Relaxed structures: Mg3Zn5O8

In Mg3Zn5O8, every O atom was replaced by S or Te. Each began in the structure of Mg3Zn5O8, and the atoms and the lattice relaxed within its symmetry.

Mg3Zn5S8 (Pm), relaxed in PBE (VASP):
{"group": "Pm", "cell": {"a": 6.698, "b": 7.883, "c": 6.75, "beta": 90.22}, "sites": [["Mg", "1b", 0.6748, 0.5, 0.6675], ["Mg", "2c", 0.1758, 0.2476, 0.8262], ["S", "1a", 0.3231, 0, 0.6762], ["S", "1a", 0.6915, 0, 0.3148], ["S", "1b", 0.3088, 0.5, 0.674], ["S", "1b", 0.6891, 0.5, 0.2995], ["S", "2c", 0.1886, 0.2494, 0.1933], ["S", "2c", 0.8082, 0.2436, 0.8192], ["Zn", "1a", 0.3306, 0, 0.3241], ["Zn", "1a", 0.6774, 0, 0.6727], ["Zn", "1b", 0.329, 0.5, 0.322], ["Zn", "2c", 0.8282, 0.247, 0.174]]}
